Relaxed structures: Ga8Te3Se3S2

One point defect at a time was put into Ga8Te3Se3S2: S vacancy (site 1 of 2); Ga vacancy (site 5 of 8); Ga vacancy (site 8 of 8). The perfect cell has 32 atoms. Its lattice was held, and the atoms relaxed.

Ga8Te3Se3S2 (Cm), relaxed in rVV10:
{"group": "Cm", "cell": {"a": 33.446, "b": 3.93, "c": 6.76, "beta": 99.67}, "sites": [["Ga", "2a", 0.0905, 0.5, 0.2583], ["Ga", "2a", 0.0907, 0, 0.7665], ["Ga", "2a", 0.1656, 0, 0.8121], ["Ga", "2a", 0.1656, 0.5, 0.3325], ["Ga", "2a", 0.333, 0, 0.6775], ["Ga", "2a", 0.3338, 0.5, 0.1735], ["Ga", "2a", 0.4083, 0, 0.7314], ["Ga", "2a", 0.409, 0.5, 0.2449], ["S", "2a", 0.1951, 0, 0.5152], ["S", "2a", 0.3049, 0, 0.9844], ["Se", "2a", 0.056, 0.5, 0.9002], ["Se", "2a", 0.2978, 0.5, 0.4807], ["Se", "2a", 0.4436, 0.5, 0.6017], ["Te", "2a", 0.0481, 0, 0.3929], ["Te", "2a", 0.2074, 0.5, 0.0224], ["Te", "2a", 0.4505, 0, 0.1057]]}

A neutral S vacancy (site 1 of 2) in Ga8Te3Se3S2 (Cm), 32-atom cell, relaxed in rVV10:
31
Lattice="-1.1979 -3.9301 6.6533 1.1979 -3.9301 -6.6533 16.7225 1.965 0.1573" pbc="T T T"
Ga 12.245 -2.369 -4.864
Ga 14.683 -1.925 -4.798
Te 2.369 -3.92 -4.142
S 7.135 -3.927 -3.278
Se 10.439 -1.886 -3.289
Se 15.388 -1.929 -2.433
Ga 13.748 -3.931 -1.998
Ga 11.518 -0.003 -1.949
Ga 3.33 -3.927 -1.638
Ga 11.098 -3.933 -1.63
Ga 14.003 -0.002 -1.623
Ga 5.783 -3.928 -1.312
Se 2.014 -5.895 -0.76
Se 2.018 -1.96 -0.754
Te 6.973 -5.875 0.097
Te 6.966 -1.98 0.101
S 10.19 -0.002 0.176
Te 14.795 -3.933 0.646
Te 14.942 -0.004 0.898
Ga 2.758 -5.893 1.625
Ga 2.748 -1.962 1.635
Ga 11.044 -1.566 1.787
Ga 13.484 -2.012 1.855
Ga 5.186 -5.891 2.143
Ga 5.178 -1.965 2.146
Te 1.183 -3.935 2.526
S 5.931 -3.928 3.381
Se 9.241 -2.048 3.366
Se 14.188 -2.005 4.219
Ga 2.153 -3.928 5.031
Ga 4.612 -3.927 5.362

A neutral Ga vacancy (site 5 of 8) in Ga8Te3Se3S2 (Cm), 32-atom cell, spin-polarized, relaxed in rVV10:
31
Lattice="-1.1979 -3.9301 6.6533 1.1979 -3.9301 -6.6533 16.7225 1.965 0.1573" pbc="T T T"
Ga 12.154 -2.032 -5.133
Ga 14.625 -1.943 -4.97
Te 2.32 -3.917 -4.09
S 7.099 -3.928 -3.212
Se 10.734 -2.05 -2.981
Se 15.462 -1.887 -2.699
Ga 11.707 -0.003 -1.773
Ga 14.217 -0.003 -1.763
Ga 3.295 -3.93 -1.588
Ga 11.566 -3.933 -1.493
Ga 5.756 -3.929 -1.243
Se 1.971 -5.892 -0.705
Se 1.987 -1.962 -0.704
Te 14.046 -3.933 -0.25
Te 6.908 -5.898 0.168
Te 6.899 -1.956 0.169
S 10.218 -0.003 0.172
S 10.084 -3.932 0.38
Te 15.007 -0.002 0.797
Ga 10.956 -1.903 1.52
Ga 2.713 -5.892 1.682
Ga 2.695 -1.964 1.691
Ga 13.428 -1.992 1.683
Ga 5.14 -5.893 2.216
Ga 5.126 -1.962 2.216
Te 1.116 -3.938 2.559
S 5.908 -3.927 3.439
Se 9.537 -1.886 3.672
Se 14.264 -2.049 3.954
Ga 2.093 -3.925 5.059
Ga 4.552 -3.925 5.402

A neutral Ga vacancy (site 8 of 8) in Ga8Te3Se3S2 (Cm), 32-atom cell, relaxed in rVV10:
31
Lattice="-1.1979 -3.9301 6.6533 1.1979 -3.9301 -6.6533 16.7225 1.965 0.1573" pbc="T T T"
Ga 14.376 -2.212 -5.067
Te 2.314 -3.83 -3.981
Se 10.548 -1.795 -3.277
S 7.128 -3.826 -3.116
Se 15.028 -2.462 -2.67
Ga 13.778 -4.584 -2.021
Ga 11.51 0.039 -1.986
Ga 13.959 -0.37 -1.736
Ga 3.325 -3.83 -1.484
Ga 5.792 -3.823 -1.148
Se 2.003 -5.791 -0.599
Se 2.009 -1.863 -0.601
S 10.135 -3.747 0.146
S 10.214 0.078 0.055
Te 6.933 -5.783 0.275
Te 6.938 -1.857 0.269
Te 14.744 -4.261 0.481
Te 14.966 -0.167 0.751
Ga 10.712 -5.667 1.335
Ga 10.986 -1.914 1.271
Ga 13.432 -2.199 1.516
Ga 2.723 -5.804 1.795
Ga 2.716 -1.859 1.794
Ga 5.16 -5.793 2.318
Ga 5.152 -1.853 2.31
Te 1.148 -3.832 2.672
S 5.909 -3.82 3.538
Se 10.296 -1.406 3.778
Se 14.192 -2.45 3.902
Ga 2.127 -3.824 5.176
Ga 4.587 -3.818 5.517
